Relaxed structures: Cd2SSe

Superlattices of Cd2SSe and Cd2TeSe were built with (0001) interfaces. Each has n planes of S and then n of Te, and n was varied. Indices refer to the conventional cell of the ordered crystal (P63mc). Each stands free: its atoms and lattice relaxed, so the two kinds of layer share one in-plane lattice. The two pure crystals are given unstrained, in the same structure.

Cd4TeSSe2 (P3m1), 1 + 1 superlattice, relaxed in r2SCAN (VASP):
{"group": "P3m1", "cell": {"a": 4.371, "c": 14.269}, "sites": [["Cd", "1a", 0, 0, 0.7359], ["Cd", "1b", "1/3", "2/3", 0.0149], ["Cd", "1b", "1/3", "2/3", 0.4882], ["Cd", "1c", "2/3", "1/3", 0.2611], ["S", "1c", "2/3", "1/3", 0.44], ["Se", "1b", "1/3", "2/3", 0.2005], ["Se", "1b", "1/3", "2/3", 0.675], ["Te", "1a", 0, 0, 0.9345]]}

Cd4TeSSe2 (P3m1), 2 + 2 superlattice, relaxed in r2SCAN (VASP):
{"group": "P3m1", "cell": {"a": 4.371, "c": 28.542}, "sites": [["Cd", "1a", 0, 0, 0.3615], ["Cd", "1a", 0, 0, 0.887], ["Cd", "1b", "1/3", "2/3", 0.0005], ["Cd", "1b", "1/3", "2/3", 0.2376], ["Cd", "1b", "1/3", "2/3", 0.501], ["Cd", "1b", "1/3", "2/3", 0.7639], ["Cd", "1c", "2/3", "1/3", 0.1241], ["Cd", "1c", "2/3", "1/3", 0.6243], ["S", "1a", 0, 0, 0.9764], ["S", "1c", "2/3", "1/3", 0.2135], ["Se", "1b", "1/3", "2/3", 0.0939], ["Se", "1b", "1/3", "2/3", 0.331], ["Se", "1b", "1/3", "2/3", 0.5938], ["Se", "1b", "1/3", "2/3", 0.8567], ["Te", "1a", 0, 0, 0.4608], ["Te", "1c", "2/3", "1/3", 0.7237]]}

Cd4TeSSe2 (P3m1), 3 + 3 superlattice, relaxed in r2SCAN (VASP):
{"group": "P3m1", "cell": {"a": 4.371, "c": 42.806}, "sites": [["Cd", "1a", 0, 0, 0.2367], ["Cd", "1a", 0, 0, 0.5872], ["Cd", "1a", 0, 0, 0.9204], ["Cd", "1b", "1/3", "2/3", 0.1541], ["Cd", "1b", "1/3", "2/3", 0.3297], ["Cd", "1b", "1/3", "2/3", 0.505], ["Cd", "1b", "1/3", "2/3", 0.6803], ["Cd", "1b", "1/3", "2/3", 0.838], ["Cd", "1b", "1/3", "2/3", 0.996], ["Cd", "1c", "2/3", "1/3", 0.0784], ["Cd", "1c", "2/3", "1/3", 0.4119], ["Cd", "1c", "2/3", "1/3", 0.7623], ["S", "1a", 0, 0, 0.98], ["S", "1c", "2/3", "1/3", 0.1381], ["S", "1c", "2/3", "1/3", 0.8219], ["Se", "1b", "1/3", "2/3", 0.0583], ["Se", "1b", "1/3", "2/3", 0.2164], ["Se", "1b", "1/3", "2/3", 0.3916], ["Se", "1b", "1/3", "2/3", 0.5669], ["Se", "1b", "1/3", "2/3", 0.7421], ["Se", "1b", "1/3", "2/3", 0.9003], ["Te", "1a", 0, 0, 0.3029], ["Te", "1a", 0, 0, 0.6534], ["Te", "1c", "2/3", "1/3", 0.4781]]}

Cd4TeSSe2 (P3m1), 3 + 3 superlattice, relaxed in PBEsol (VASP):
{"group": "P3m1", "cell": {"a": 4.331, "c": 42.492}, "sites": [["Cd", "1a", 0, 0, 0.2365], ["Cd", "1a", 0, 0, 0.5873], ["Cd", "1a", 0, 0, 0.9205], ["Cd", "1b", "1/3", "2/3", 0.1539], ["Cd", "1b", "1/3", "2/3", 0.3299], ["Cd", "1b", "1/3", "2/3", 0.5052], ["Cd", "1b", "1/3", "2/3", 0.6803], ["Cd", "1b", "1/3", "2/3", 0.838], ["Cd", "1b", "1/3", "2/3", 0.996], ["Cd", "1c", "2/3", "1/3", 0.0785], ["Cd", "1c", "2/3", "1/3", 0.412], ["Cd", "1c", "2/3", "1/3", 0.7624], ["S", "1a", 0, 0, 0.9801], ["S", "1c", "2/3", "1/3", 0.1382], ["S", "1c", "2/3", "1/3", 0.8219], ["Se", "1b", "1/3", "2/3", 0.0583], ["Se", "1b", "1/3", "2/3", 0.2164], ["Se", "1b", "1/3", "2/3", 0.3916], ["Se", "1b", "1/3", "2/3", 0.5668], ["Se", "1b", "1/3", "2/3", 0.742], ["Se", "1b", "1/3", "2/3", 0.9002], ["Te", "1a", 0, 0, 0.3028], ["Te", "1a", 0, 0, 0.6533], ["Te", "1c", "2/3", "1/3", 0.4781]]}

Cd2TeSe (P63mc), relaxed in r2SCAN (VASP):
{"group": "P6_3mc", "cell": {"a": 4.488, "c": 14.683}, "sites": [["Cd", "2a", 0, 0, 0.0079], ["Cd", "2b", "1/3", "2/3", 0.2425], ["Se", "2a", 0, 0, 0.1887], ["Te", "2b", "1/3", "2/3", 0.436]]}

Cd2TeSe (P63mc), relaxed in PBEsol (VASP):
{"group": "P6_3mc", "cell": {"a": 4.448, "c": 14.554}, "sites": [["Cd", "2a", 0, 0, 0.0079], ["Cd", "2b", "1/3", "2/3", 0.2425], ["Se", "2a", 0, 0, 0.1887], ["Te", "2b", "1/3", "2/3", 0.4359]]}
